Crystal record: Ag8SbAs2 (C2/m)

This crystal was built from Pd8SbP2 (C2/m) by replacing Pd by Ag, then replacing P by As.

Method
Structure relaxed by r2SCAN in our DFT code. Relaxed separately: PBEsol (our DFT code) and the machine-learned potential PET-MAD-S 1.6.

Computing times, on virtual CPUs of a shared AMD EPYC server
Method | k-points | One run
r2SCAN (our DFT code) | 5×5×8 | 2.1 min on 1 CPU
r2SCAN (VASP) | 5×5×8 | not given
PBEsol (our DFT code) | 5×5×8 | 77 s on 1 CPU
MVS (VASP) | 5×5×8 | not given
r2SCAN+SOC (our DFT code) | 5×5×8 | 79 s on 6 CPUs
HSE06 (our DFT code) | 5×5×8 | 62 s on 12 CPUs
HSEsol+SOC (our DFT code) | 5×5×8 | 6.8 min on 16 CPUs
PET-MAD-S 1.6 | n/a | under 1 s on 1 CPU
One run is the wall time to compute the 11-atom cell from scratch, at fixed geometry with those k-points, plus any analysis of its bands, orbitals and charges, which differs between methods.

A machine-learned potential finds that this structure, once disturbed, distorts and gains at least 14 meV per atom. The density of states is a broadened average over interpolated bands, and can be 20% or more from the value at the Fermi level itself. The k-mesh alone can make changes of about 3% in the density of states, so its trend here is hardly resolved.

Structure
The crystal is monoclinic (C2/m). Its primitive cell in extended XYZ format, in Å:
11
Lattice="0.7335 -5.7317 4.0117 0.7335 5.7317 4.0117 -4.6464 0 0.3455" pbc="T T T"
As -1.59 -1.751 4.184
As -1.59 1.751 4.184
Ag 0.733 -2.852 4.012
Ag 0.733 2.852 4.012
Ag 0.025 0 2.787
Ag -3.204 0 5.582
Ag -2.343 1.495 1.614
Ag -0.837 -1.495 6.755
Ag -0.837 1.495 6.755
Ag -2.343 -1.495 1.614
Sb 0 0 0

Properties
Property | Method and value
Formation energy (eV/atom) | r2SCAN gives 0.109, PBEsol gives 0.123, PET-MAD-S 1.6 gives 0.131
Volume per atom (Å³) | r2SCAN gives 19.69, PBEsol gives 18.78, PET-MAD-S 1.6 gives 19.72
Density of states within 0.4 eV of E_F (states/eV per atom) | r2SCAN gives 0.22, PBEsol gives 0.26

It has no band gap in r2SCAN. It has none in HSE06 or HSEsol+SOC either.

Stability
At 0 K, PET-MAD-S 1.6 finds it unstable, with imaginary vibration at the zone centre (down to 36i cm⁻¹). In r2SCAN it is unstable against its elements.